Relaxed structures: NaAg4Sb2

In NaAg4Sb2, every Na atom was replaced by Li, Mg, Cd or Pb. Each began in the structure of NaAg4Sb2, and the atoms and the lattice relaxed within its symmetry.

NaAg4Sb2 (R-3m), unstable to distortion according to a learned potential, relaxed in PBE:
{"group": "R-3m", "cell": {"a": 4.73, "c": 25.28}, "sites": [["Ag", "6c", 0, 0, 0.1415], ["Ag", "6c", 0, 0, 0.4373], ["Na", "3a", 0, 0, 0], ["Sb", "6c", 0, 0, 0.2558]]}

PbAg4Sb2 (R-3m), unstable to distortion according to a learned potential, relaxed in r2SCAN:
{"group": "R-3m", "cell": {"a": 4.706, "c": 25.297}, "sites": [["Ag", "6c", 0, 0, 0.1454], ["Ag", "6c", 0, 0, 0.4411], ["Pb", "3a", 0, 0, 0], ["Sb", "6c", 0, 0, 0.2586]]}

PbAg4Sb2 (R-3m), held on the lattice of NaAg4Sb2, relaxed in PBE:
{"group": "R-3m", "cell": {"a": 4.73, "c": 25.281}, "sites": [["Ag", "6c", 0, 0, 0.1447], ["Ag", "6c", 0, 0, 0.4403], ["Pb", "3a", 0, 0, 0], ["Sb", "6c", 0, 0, 0.2589]]}
